Relaxed structures: TiN

A uniaxial stress strained TiN along [111]. Positive strain is tensile. The atoms and the rest of the lattice relaxed, so that the only stress is the imposed one.

TiN (Fm-3m), -0.75% uniaxial strain along [111], relaxed in PBEsol:
{"group": "R-3m", "cell": {"a": 2.979, "c": 7.227}, "sites": [["N", "3a", 0, 0, 0], ["Ti", "3b", 0, 0, 0.5]]}

TiN (Fm-3m), +0.75% uniaxial strain along [111], relaxed in PBEsol:
{"group": "R-3m", "cell": {"a": 2.967, "c": 7.336}, "sites": [["N", "3a", 0, 0, 0], ["Ti", "3b", 0, 0, 0.5]]}

TiN (Fm-3m), +1.5% uniaxial strain along [111], relaxed in PBEsol:
{"group": "R-3m", "cell": {"a": 2.961, "c": 7.391}, "sites": [["N", "3a", 0, 0, 0], ["Ti", "3b", 0, 0, 0.5]]}

TiN (Fm-3m), +1.5% uniaxial strain along [111], other dimensions held, relaxed in PBEsol:
{"group": "R-3m", "cell": {"a": 2.973, "c": 7.391}, "sites": [["N", "3a", 0, 0, 0], ["Ti", "3b", 0, 0, 0.5]]}
